Relaxed structures: ZrTa3Sn2

Superlattices of ZrTa3Sn2 and ZrTa3Al2 were built with (010) interfaces. Each has n planes of Sn and then n of Al, and n was varied. Indices refer to the conventional cell of the ordered crystal (Fmm2). On the tetragonal axes of the simpler crystal in which Zr and Ta aren't told apart, (010) is of the type {110}. Each stands free: its atoms and lattice relaxed, so the two kinds of layer share one in-plane lattice. The two pure crystals are given unstrained, in the same structure.

ZrTa3AlSn (Aem2), 1 + 1 superlattice, relaxed in PBEsol (VASP):
{"group": "Aem2", "cell": {"a": 9.269, "b": 5.4, "c": 8.984}, "sites": [["Al", "4a", 0, 0, 0.1527], ["Sn", "4b", 0.5, 0, 0.1497], ["Ta", "4c", 0.0917, 0.25, 0.4036], ["Ta", "4c", 0.2387, 0.25, 0.0667], ["Ta", "4c", 0.3852, 0.25, 0.4008], ["Zr", "4c", 0.2421, 0.25, 0.7544]]}

ZrTa3AlSn (Amm2), 2 + 2 superlattice, relaxed in PBEsol (VASP):
{"group": "Amm2", "cell": {"a": 18.565, "b": 5.406, "c": 8.969}, "sites": [["Al", "8f", 0.1204, 0.25, 0.4019], ["Sn", "8f", 0.3705, 0.25, 0.4001], ["Ta", "2a", 0, 0, 0.8208], ["Ta", "2b", 0.5, 0, 0.8146], ["Ta", "4c", 0.0756, 0, 0.1527], ["Ta", "4c", 0.1686, 0, 0.6528], ["Ta", "4c", 0.2396, 0, 0.3171], ["Ta", "4c", 0.3141, 0, 0.6513], ["Ta", "4c", 0.4292, 0, 0.1511], ["Zr", "2a", 0, 0, 0.5098], ["Zr", "2b", 0.5, 0, 0.5], ["Zr", "4c", 0.2414, 0, 0.0044]]}
